Relaxed structures: Mo2S3Se

A uniaxial stress strained a sheet of Mo2S3Se along a shortest lattice vector. Positive strain is tensile. The atoms and the rest of the lattice relaxed, so that the only stress is the imposed one.

A sheet of Mo2S3Se, -1.5% uniaxial strain along a shortest lattice vector, relaxed in r2SCAN (VASP):
6
Lattice="3.1684 0 0 0 5.5875 0 0 0 16.2978" pbc="T T F"
S 2.376 0.468 6.512
S 0.792 3.263 6.544
Mo 2.376 2.311 8.072
Mo 0.792 5.135 8.069
S 2.376 0.468 9.613
Se 0.792 3.264 9.783

A sheet of Mo2S3Se, -1.5% uniaxial strain along a shortest lattice vector, relaxed in PBEsol (GPAW):
6
Lattice="3.1233 0 0 0 5.5052 0 0 0 16.2978" pbc="T T F"
S 2.343 0.461 6.506
S 0.781 3.216 6.534
Mo 2.343 2.278 8.07
Mo 0.781 5.057 8.07
S 2.343 0.462 9.622
Se 0.781 3.216 9.79

A sheet of Mo2S3Se, -1.5% uniaxial strain along a shortest lattice vector, relaxed in PBE (VASP):
6
Lattice="3.1691 0 0 0 5.5874 0 0 0 16.2978" pbc="T T F"
S 2.377 0.468 6.501
S 0.792 3.264 6.533
Mo 2.377 2.311 8.07
Mo 0.792 5.134 8.068
S 2.377 0.468 9.622
Se 0.792 3.264 9.798

A sheet of Mo2S3Se, -0.75% uniaxial strain along a shortest lattice vector, relaxed in r2SCAN (VASP):
6
Lattice="3.1926 0 0 0 5.5771 0 0 0 16.2978" pbc="T T F"
S 2.394 0.466 6.515
S 0.798 3.257 6.547
Mo 2.394 2.309 8.072
Mo 0.798 5.127 8.069
S 2.394 0.467 9.61
Se 0.798 3.257 9.78

A sheet of Mo2S3Se, -0.75% uniaxial strain along a shortest lattice vector, relaxed in PBEsol (GPAW):
6
Lattice="3.1471 0 0 0 5.4962 0 0 0 16.2978" pbc="T T F"
S 2.36 0.459 6.509
S 0.787 3.21 6.538
Mo 2.36 2.276 8.07
Mo 0.787 5.051 8.07
S 2.36 0.46 9.619
Se 0.787 3.21 9.787

A sheet of Mo2S3Se, -0.75% uniaxial strain along a shortest lattice vector, relaxed in PBE (VASP):
6
Lattice="3.1932 0 0 0 5.5776 0 0 0 16.2978" pbc="T T F"
S 2.395 0.466 6.504
S 0.798 3.257 6.536
Mo 2.395 2.309 8.07
Mo 0.798 5.128 8.069
S 2.395 0.467 9.619
Se 0.798 3.258 9.794

A sheet of Mo2S3Se, +0.75% uniaxial strain along a shortest lattice vector, relaxed in r2SCAN (VASP):
6
Lattice="3.2408 0 0 0 5.5559 0 0 0 16.2978" pbc="T T F"
S 2.431 0.462 6.52
S 0.81 3.243 6.553
Mo 2.431 2.303 8.072
Mo 0.81 5.112 8.07
S 2.431 0.463 9.604
Se 0.81 3.243 9.774

A sheet of Mo2S3Se, +0.75% uniaxial strain along a shortest lattice vector, relaxed in PBEsol (GPAW):
6
Lattice="3.1947 0 0 0 5.4775 0 0 0 16.2978" pbc="T T F"
S 2.396 0.455 6.515
S 0.799 3.197 6.544
Mo 2.396 2.272 8.07
Mo 0.799 5.038 8.07
S 2.396 0.456 9.613
Se 0.799 3.197 9.78

A sheet of Mo2S3Se, +0.75% uniaxial strain along a shortest lattice vector, relaxed in PBE (VASP):
6
Lattice="3.2415 0 0 0 5.5574 0 0 0 16.2978" pbc="T T F"
S 2.431 0.462 6.51
S 0.81 3.243 6.543
Mo 2.431 2.304 8.07
Mo 0.81 5.113 8.069
S 2.431 0.463 9.613
Se 0.81 3.244 9.788

A sheet of Mo2S3Se, +1.5% uniaxial strain along a shortest lattice vector, relaxed in r2SCAN (VASP):
6
Lattice="3.2649 0 0 0 5.545 0 0 0 16.2978" pbc="T T F"
S 2.449 0.46 6.523
S 0.816 3.235 6.556
Mo 2.449 2.301 8.072
Mo 0.816 5.103 8.07
S 2.449 0.461 9.601
Se 0.816 3.236 9.771

A sheet of Mo2S3Se, +1.5% uniaxial strain along a shortest lattice vector, relaxed in PBEsol (GPAW):
6
Lattice="3.2185 0 0 0 5.4678 0 0 0 16.2978" pbc="T T F"
S 2.414 0.453 6.518
S 0.805 3.19 6.548
Mo 2.414 2.271 8.07
Mo 0.805 5.032 8.07
S 2.414 0.455 9.609
Se 0.805 3.19 9.777

A sheet of Mo2S3Se, +1.5% uniaxial strain along a shortest lattice vector, relaxed in PBE (VASP):
6
Lattice="3.2656 0 0 0 5.5469 0 0 0 16.2978" pbc="T T F"
S 2.449 0.46 6.513
S 0.816 3.236 6.546
Mo 2.449 2.302 8.07
Mo 0.816 5.106 8.069
S 2.449 0.461 9.61
Se 0.816 3.237 9.785

A sheet of Mo2S3Se, +1.5% uniaxial strain along a shortest lattice vector, other dimensions held, relaxed in r2SCAN (VASP):
6
Lattice="3.2649 0 0 0 5.567 0 0 0 16.2978" pbc="T T F"
S 2.449 0.462 6.525
S 0.816 3.248 6.559
Mo 2.449 2.309 8.072
Mo 0.816 5.123 8.07
S 2.449 0.463 9.6
Se 0.816 3.249 9.769

A sheet of Mo2S3Se, +1.5% uniaxial strain along a shortest lattice vector, other dimensions held, relaxed in PBEsol (GPAW):
6
Lattice="3.2185 0 0 0 5.487 0 0 0 16.2978" pbc="T T F"
S 2.414 0.455 6.52
S 0.805 3.202 6.55
Mo 2.414 2.277 8.07
Mo 0.805 5.049 8.07
S 2.414 0.457 9.608
Se 0.805 3.202 9.775

A sheet of Mo2S3Se, +1.5% uniaxial strain along a shortest lattice vector, other dimensions held, relaxed in PBE (VASP):
6
Lattice="3.2656 0 0 0 5.5676 0 0 0 16.2978" pbc="T T F"
S 2.449 0.462 6.515
S 0.816 3.249 6.548
Mo 2.449 2.309 8.07
Mo 0.816 5.124 8.069
S 2.449 0.463 9.608
Se 0.816 3.249 9.783
